Relaxed structures: In4Ga2PAs5

In In4Ga2PAs5, one As atom in 10 (site 3 of 5) was replaced by Si, Ge or Sb. All runs used one cell of 24 atoms, in which the atoms and the lattice relaxed.

In4Ga2PAs5 (Pmm2), relaxed in r2SCAN:
{"group": "Pmm2", "cell": {"a": 4.177, "b": 4.185, "c": 17.873}, "sites": [["As", "1a", 0, 0, 0.317], ["As", "1a", 0, 0, 0.6706], ["As", "1a", 0, 0, 0.9992], ["As", "1d", 0.5, 0.5, 0.494], ["As", "1d", 0.5, 0.5, 0.8477], ["Ga", "1b", 0, 0.5, 0.2416], ["Ga", "1b", 0, 0.5, 0.9236], ["In", "1b", 0, 0.5, 0.5824], ["In", "1c", 0.5, 0, 0.088], ["In", "1c", 0.5, 0, 0.4058], ["In", "1c", 0.5, 0, 0.759], ["P", "1d", 0.5, 0.5, 0.1711]]}

In4Ga2PAs5 (Pmm2), relaxed in HISS:
{"group": "Pmm2", "cell": {"a": 4.149, "b": 4.157, "c": 17.758}, "sites": [["As", "1a", 0, 0, 0.3176], ["As", "1a", 0, 0, 0.6704], ["As", "1a", 0, 0, 0.9993], ["As", "1d", 0.5, 0.5, 0.4942], ["As", "1d", 0.5, 0.5, 0.8472], ["Ga", "1b", 0, 0.5, 0.2418], ["Ga", "1b", 0, 0.5, 0.9234], ["In", "1b", 0, 0.5, 0.5824], ["In", "1c", 0.5, 0, 0.088], ["In", "1c", 0.5, 0, 0.4062], ["In", "1c", 0.5, 0, 0.7586], ["P", "1d", 0.5, 0.5, 0.1709]]}

Si substituting for As (site 3 of 5) in In4Ga2PAs5 (Pmm2), 1 in 10, relaxed in r2SCAN:
24
Lattice="-4.1485 4.1411 0 4.1485 4.1411 0 0 -4.1411 -18.1285" pbc="T T T"
As 0 -4.141 -18.126
As 0 0 -18.122
Ga -2.075 0 -16.759
Ga 2.075 0 -16.759
As -2.074 2.071 -15.387
As 2.074 2.071 -15.387
In 0 -2.119 -13.765
In 0 2.119 -13.765
As 0 0 -12.157
Si 0 4.141 -12.161
In -2.126 0 -10.555
In 2.126 0 -10.555
As -2.074 2.071 -8.938
As 2.074 2.071 -8.938
In 0 2.071 -7.341
In 0 6.212 -7.341
As 0 0 -5.736
As 0 4.141 -5.734
Ga -2.074 4.141 -4.372
Ga 2.074 4.141 -4.372
P -2.074 2.071 -3.1
P 2.074 2.071 -3.1
In 0 2.071 -1.6
In 0 6.211 -1.6

Si substituting for As (site 3 of 5) in In4Ga2PAs5 (Pmm2), 1 in 10, relaxed in PBEsol:
24
Lattice="-4.1368 4.1278 0 4.1368 4.1278 0 0 -4.1278 -18.0477" pbc="T T T"
As 0 0 -18.043
Ga -2.069 0 -16.683
Ga 2.069 0 -16.683
As -2.068 2.064 -15.313
As 2.068 2.064 -15.313
In 0 -2.113 -13.697
In 0 2.113 -13.697
As 0 0 -12.102
Si 0 4.128 -12.103
In -2.118 0 -10.513
In 2.118 0 -10.513
As -2.068 2.064 -8.902
As 2.068 2.064 -8.902
In 0 2.064 -7.311
In 0 6.191 -7.311
As 0 0 -5.712
As 0 4.128 -5.709
Ga -2.068 4.128 -4.351
Ga 2.068 4.128 -4.351
P -2.068 2.064 -3.086
P 2.068 2.064 -3.086
In 0 2.064 -1.596
In 0 6.191 -1.596
As 0 0 0.001

Ge substituting for As (site 3 of 5) in In4Ga2PAs5 (Pmm2), 1 in 10, relaxed in r2SCAN:
24
Lattice="-4.1546 4.1426 0 4.1546 4.1426 0 0 -4.1426 -18.1641" pbc="T T T"
Ga -2.082 0 -16.807
Ga 2.082 0 -16.807
As -2.077 2.071 -15.434
As 2.077 2.071 -15.434
In 0 -2.101 -13.817
In 0 2.101 -13.817
As 0 0 -12.177
Ge 0 4.143 -12.179
In -2.108 0 -10.552
In 2.108 0 -10.552
As -2.077 2.071 -8.938
As 2.077 2.071 -8.938
In 0 2.076 -7.342
In 0 6.209 -7.342
As 0 0 -5.743
As 0 4.143 -5.732
Ga -2.079 4.143 -4.377
Ga 2.079 4.143 -4.377
P -2.077 2.071 -3.106
P 2.077 2.071 -3.106
In 0 2.074 -1.609
In 0 6.211 -1.609
As 0 0 -0.01
As 0 4.143 0.001

Ge substituting for As (site 3 of 5) in In4Ga2PAs5 (Pmm2), 1 in 10, relaxed in PBEsol:
24
Lattice="-4.1391 4.1304 0 4.1391 4.1304 0 0 -4.1304 -18.1046" pbc="T T T"
Ga -2.076 0 -16.752
Ga 2.076 0 -16.752
As -2.07 2.065 -15.381
As 2.07 2.065 -15.381
In 0 -2.092 -13.768
In 0 2.092 -13.768
As 0 0 -12.138
Ge 0 4.13 -12.142
In -2.099 0 -10.517
In 2.099 0 -10.517
As -2.07 2.065 -8.91
As 2.07 2.065 -8.91
In 0 2.071 -7.318
In 0 6.189 -7.318
As 0 0 -5.725
As 0 4.13 -5.712
Ga -2.073 4.13 -4.36
Ga 2.073 4.13 -4.36
P -2.07 2.065 -3.096
P 2.07 2.065 -3.096
In 0 2.069 -1.607
In 0 6.191 -1.607
As 0 0 -0.016
As 0 4.13 -0.001

Sb substituting for As (site 3 of 5) in In4Ga2PAs5 (Pmm2), 1 in 10, relaxed in r2SCAN:
24
Lattice="-4.2123 4.2035 0 4.2123 4.2035 0 0 -4.2035 -17.979" pbc="T T T"
Ga -2.131 0 -16.661
Ga 2.131 0 -16.661
As -2.106 2.102 -15.311
As 2.106 2.102 -15.311
In 0 -2.017 -13.733
In 0 2.017 -13.733
As 0 0 -12.057
Sb 0 4.204 -12.055
In -2.02 0 -10.382
In 2.02 0 -10.382
As -2.106 2.102 -8.809
As 2.106 2.102 -8.809
In 0 2.128 -7.242
In 0 6.279 -7.242
As 0 0 -5.688
As 0 4.204 -5.642
Ga -2.119 4.204 -4.326
Ga 2.119 4.204 -4.326
P -2.106 2.102 -3.074
P 2.106 2.102 -3.074
In 0 2.117 -1.601
In 0 6.29 -1.601
As 0 0 -0.045
As 0 4.204 -0.001

Sb substituting for As (site 3 of 5) in In4Ga2PAs5 (Pmm2), 1 in 10, relaxed in PBEsol:
24
Lattice="-4.2007 4.1917 0 4.2007 4.1917 0 0 -4.1917 -17.909" pbc="T T T"
Ga -2.126 0 -16.598
Ga 2.126 0 -16.598
As -2.1 2.096 -15.251
As 2.1 2.096 -15.251
In 0 -2.011 -13.68
In 0 2.011 -13.68
As 0 0 -12.009
Sb 0 4.192 -12.007
In -2.014 0 -10.34
In 2.014 0 -10.34
As -2.1 2.096 -8.775
As 2.1 2.096 -8.775
In 0 2.124 -7.212
In 0 6.26 -7.212
As 0 0 -5.667
As 0 4.192 -5.616
Ga -2.115 4.192 -4.306
Ga 2.115 4.192 -4.306
P -2.1 2.096 -3.062
P 2.1 2.096 -3.062
In 0 2.113 -1.599
In 0 6.271 -1.599
As 0 0 -0.051
As 0 4.192 -0.001

Sb substituting for As (site 3 of 5) in In4Ga2PAs5 (Pmm2), 1 in 10, relaxed in HISS:
24
Lattice="-4.1836 4.1754 0 4.1836 4.1754 0 0 -4.1754 -17.8629" pbc="T T T"
Ga -2.115 0 -16.548
Ga 2.115 0 -16.548
As -2.092 2.088 -15.201
As 2.092 2.088 -15.201
In 0 -2.006 -13.637
In 0 2.006 -13.637
As 0 0 -11.976
Sb 0 4.175 -11.974
In -2.008 0 -10.317
In 2.008 0 -10.317
As -2.092 2.088 -8.758
As 2.092 2.088 -8.758
In 0 2.113 -7.203
In 0 6.238 -7.203
As 0 0 -5.66
As 0 4.175 -5.618
Ga -2.104 4.175 -4.302
Ga 2.104 4.175 -4.302
P -2.092 2.088 -3.051
P 2.092 2.088 -3.051
In 0 2.101 -1.59
In 0 6.25 -1.59
As 0 0 -0.045
As 0 4.175 -0.004
